Crystal record: TiV3Co2Pd2Si4 (Pm)

This crystal was built from TiV3Co4Si4 (Pm; itself made from VCoSi by substitution) by replacing 50% of the Co by Pd in an ordered pattern.

The geometry is from PBEsol (VASP, 500 eV cutoff) under symmetry constraints. Single-point runs followed with r2SCAN (Quantum ESPRESSO). Values from the machine-learned potential SevenNet-l3i5 follow a separate relaxation.

Computing times, on virtual CPUs of a shared server
Method | k-points | One run
PBEsol (VASP) | 5×8×4 | not given
r2SCAN (Quantum ESPRESSO) | 5×8×4 | 11 min on 16 CPUs
SevenNet-l3i5 | n/a | 1 s on 1 CPU
One run is the wall time to compute the 12-atom cell from scratch, at fixed geometry with those k-points, plus any analysis of its bands, orbitals and charges, which differs between methods.

The density of states is a broadened average over interpolated bands, and can be 20% or more from the value at the Fermi level itself. The properties listed below are for a state with no moment on Co.

data_TiV3Co2Pd2Si4
_symmetry_space_group_name_H-M 'Pm'
_symmetry_Int_Tables_number 6
_cell_length_a 6.056
_cell_length_b 3.619
_cell_length_c 7.03
_cell_angle_alpha 90
_cell_angle_beta 90.25
_cell_angle_gamma 90
loop_
_atom_site_label
_atom_site_fract_x
_atom_site_fract_y
_atom_site_fract_z
Si1 0.7636 0 0.3585
Si2 0.2653 0 0.1456
Si3 0.2479 0.5 0.6073
Si4 0.734 0.5 0.8899
Ti1 0.0272 0 0.8276
V1 0.4757 0.5 0.321
V2 0.9716 0.5 0.1798
V3 0.5286 0 0.668
Co1 0.6409 0 0.0585
Co2 0.1429 0 0.4431
Pd1 0.8538 0.5 0.5641
Pd2 0.3485 0.5 0.9366

Property | Method and value
Formation energy (eV/atom) | PBEsol gives −0.673, SevenNet-l3i5 gives −0.617
Volume per atom (Å³) | PBEsol gives 12.84, SevenNet-l3i5 gives 13.26
Bulk modulus (GPa) | SevenNet-l3i5 gives 183
Density of states within 0.4 eV of E_F (states/eV per atom) | PBEsol gives 0.71, r2SCAN gives 0.62

It has no band gap in PBEsol, and the states at the Fermi level are mainly V d and Co d.

At 0 K, SevenNet-l3i5 finds no imaginary vibration in a supercell of 48 atoms. Its PBEsol energy of mixing from TiV3Co4Si4 and TiV3Pd4Si4 in the Pm structure is +11 meV/atom.